Magnetic moments of LuCuNiGe2 (P4/nmm)

The starting structure is that of LaPdRhGe2 (P4/nmm), with Rh replaced by Ni, La replaced by Lu, and Pd replaced by Cu.

VASP relaxed the atoms and the lattice in PBE, with PBE PAW potentials (Ni_pv, Cu, Ge_d, Lu_3), a 520 eV cutoff, Gaussian smearing of 0.1 eV and 7×7×3 k-points along the computed cell's own vectors. The spins are collinear and spin–orbit coupling is left out, so no moment has an orbital part. An atom's moment is the part within a sphere round it, so the atoms' moments needn't add up to the cell's.

Computing times, on virtual CPUs of a shared server
Method | k-points | Work | Runs | Total CPU time
PBE (VASP) | 7×7×3 | 1 cell of 10 atoms, relaxed | 7 | 2.6 h
A total includes any relaxation, mostly from another method's geometry, and further runs for band edges, spin states, other properties or references, whose cells and meshes can differ.

The PBE formation energy is against the pure elements, each relaxed by the same method, and has no fitted corrections. In a test on known compounds, such values lay typically 0.05 eV per atom from measured enthalpies, and over 0.18 in one case of ten. It doesn't show whether the crystal is stable against other compounds.

The crystal is tetragonal, P4/nmm (No. 129, origin choice 1), with a = 4.008 Å, c = 10.156 Å. These and the sites are of the conventional cell, and the computed one has 10 atoms.

Element | Site | Position | Spin moment in PBE (μB)
Ni | 2a | 0, 0, 0 | 0.00
Cu | 2c | 1/2, 0, 0.3565 | 0.00
Ge | 2b | 0, 0, 1/2 | 0.00
Ge | 2c | 1/2, 0, 0.1257 | 0.00
Lu | 2c | 0, 1/2, 0.2312 | 0.00

Net spin moment of the 10-atom cell: PBE gives 0.00 μB
Formation energy: PBE gives −0.493 eV/atom
Volume: PBE gives 16.31 Å³ per atom

In PBE the state given has no atom with a moment of 0.1 μB or more, and no gap or one of under 0.1 eV. Its spins started with sizes of 1.5 μB on Ni. The crystal was first relaxed from a start with parallel spins, and two other patterns of signs were then tried at that geometry. Both ended with much the same moments as the first. An order that wasn't tried may lie lower. The relaxation kept the symmetry of the atoms and their starting spins. Any distortions of under 0.02 Å were then averaged out.